Relaxed structures: W2SSe2Te

In W2SSe2Te, one Se atom in 8 (site 2 of 2) was replaced by As or Br. All runs used one cell of 24 atoms, in which the atoms and the lattice relaxed.

W2SSe2Te (P3m1), relaxed in LDA (SIESTA):
{"group": "P3m1", "cell": {"a": 3.289, "c": 12.751}, "sites": [["S", "1c", "2/3", "1/3", 0.3796], ["Se", "1b", "1/3", "2/3", 0.6055], ["Se", "1c", "2/3", "1/3", 0.1292], ["Te", "1b", "1/3", "2/3", 0.8871], ["W", "1b", "1/3", "2/3", 0.2621], ["W", "1c", "2/3", "1/3", 0.7365]]}

As substituting for Se (site 2 of 2) in W2SSe2Te (P3m1), 1 in 8, relaxed in r2SCAN+D3(BJ) (VASP):
{"group": "P3m1", "cell": {"a": 6.662, "c": 13.012}, "sites": [["As", "1a", 0, 0, 0.1324], ["S", "1a", 0, 0, 0.3765], ["S", "3d", 0.0025, 0.5013, 0.3754], ["Se", "1b", "1/3", "2/3", 0.6102], ["Se", "3d", 0.3332, 0.1666, 0.6101], ["Se", "3d", 0.5004, 0.0008, 0.1348], ["Te", "1b", "1/3", "2/3", 0.8813], ["Te", "3d", 0.3333, 0.1666, 0.8818], ["W", "1a", 0, 0, 0.7359], ["W", "1b", "1/3", "2/3", 0.2621], ["W", "3d", 0.3312, 0.1656, 0.2629], ["W", "3d", 0.5002, 0.0004, 0.7356]]}

As substituting for Se (site 2 of 2) in W2SSe2Te (P3m1), 1 in 8, relaxed in rev-vdW-DF2 (VASP):
{"group": "P3m1", "cell": {"a": 6.669, "c": 13.013}, "sites": [["As", "1a", 0, 0, 0.13], ["S", "1a", 0, 0, 0.3775], ["S", "3d", 0.0024, 0.5012, 0.3764], ["Se", "1b", "1/3", "2/3", 0.6088], ["Se", "3d", 0.3331, 0.1666, 0.6086], ["Se", "3d", 0.5004, 0.0008, 0.1332], ["Te", "1b", "1/3", "2/3", 0.8832], ["Te", "3d", 0.3333, 0.1666, 0.8838], ["W", "1a", 0, 0, 0.7362], ["W", "1b", "1/3", "2/3", 0.2621], ["W", "3d", 0.3312, 0.1656, 0.2629], ["W", "3d", 0.5002, 0.0005, 0.7358]]}

As substituting for Se (site 2 of 2) in W2SSe2Te (P3m1), 1 in 8, relaxed in LDA (SIESTA):
{"group": "P3m1", "cell": {"a": 6.598, "c": 12.593}, "sites": [["As", "1a", 0, 0, 0.1263], ["S", "1a", 0, 0, 0.3806], ["S", "3d", 0.0022, 0.5011, 0.3793], ["Se", "1b", "1/3", "2/3", 0.6045], ["Se", "3d", 0.333, 0.1665, 0.6043], ["Se", "3d", 0.5003, 0.0006, 0.1289], ["Te", "1b", "1/3", "2/3", 0.888], ["Te", "3d", 0.3332, 0.1666, 0.8889], ["W", "1a", 0, 0, 0.7362], ["W", "1b", "1/3", "2/3", 0.2627], ["W", "3d", 0.3311, 0.1655, 0.2633], ["W", "3d", 0.5003, 0.0007, 0.7358]]}

Br substituting for Se (site 2 of 2) in W2SSe2Te (P3m1), 1 in 8, relaxed in r2SCAN+D3(BJ) (VASP):
{"group": "P3m1", "cell": {"a": 6.663, "c": 13.196}, "sites": [["Br", "1a", 0, 0, 0.1282], ["S", "1a", 0, 0, 0.371], ["S", "3d", 0.501, 0.0019, 0.3768], ["Se", "1b", "1/3", "2/3", 0.6115], ["Se", "3d", 0.0009, 0.5004, 0.1363], ["Se", "3d", 0.3333, 0.1666, 0.6116], ["Te", "1b", "1/3", "2/3", 0.8797], ["Te", "3d", 0.3335, 0.1668, 0.8794], ["W", "1a", 0, 0, 0.736], ["W", "1b", "1/3", "2/3", 0.2627], ["W", "3d", 0.0002, 0.5001, 0.736], ["W", "3d", 0.344, 0.172, 0.2634]]}

Br substituting for Se (site 2 of 2) in W2SSe2Te (P3m1), 1 in 8, relaxed in rev-vdW-DF2 (VASP):
{"group": "P3m1", "cell": {"a": 6.657, "c": 13.207}, "sites": [["Br", "1a", 0, 0, 0.1256], ["S", "1a", 0, 0, 0.373], ["S", "3d", 0.5012, 0.0024, 0.3779], ["Se", "1b", "1/3", "2/3", 0.61], ["Se", "3d", 0.0011, 0.5006, 0.1341], ["Se", "3d", 0.3332, 0.1666, 0.6102], ["Te", "1b", "1/3", "2/3", 0.8819], ["Te", "3d", 0.3336, 0.1668, 0.8816], ["W", "1a", 0, 0, 0.7365], ["W", "1b", "1/3", "2/3", 0.2626], ["W", "3d", 0.0004, 0.5002, 0.7364], ["W", "3d", 0.3416, 0.1708, 0.2632]]}

Br substituting for Se (site 2 of 2) in W2SSe2Te (P3m1), 1 in 8, relaxed in LDA (SIESTA):
{"group": "P3m1", "cell": {"a": 6.578, "c": 12.765}, "sites": [["Br", "1a", 0, 0, 0.1238], ["S", "1a", 0, 0, 0.3779], ["S", "3d", 0.5012, 0.0024, 0.3814], ["Se", "1b", "1/3", "2/3", 0.6047], ["Se", "3d", 0.0011, 0.5006, 0.1298], ["Se", "3d", 0.3333, 0.1666, 0.6051], ["Te", "1b", "1/3", "2/3", 0.8868], ["Te", "3d", 0.3337, 0.1668, 0.8864], ["W", "1a", 0, 0, 0.736], ["W", "1b", "1/3", "2/3", 0.2634], ["W", "3d", 0.0006, 0.5003, 0.7359], ["W", "3d", 0.3389, 0.1695, 0.2639]]}
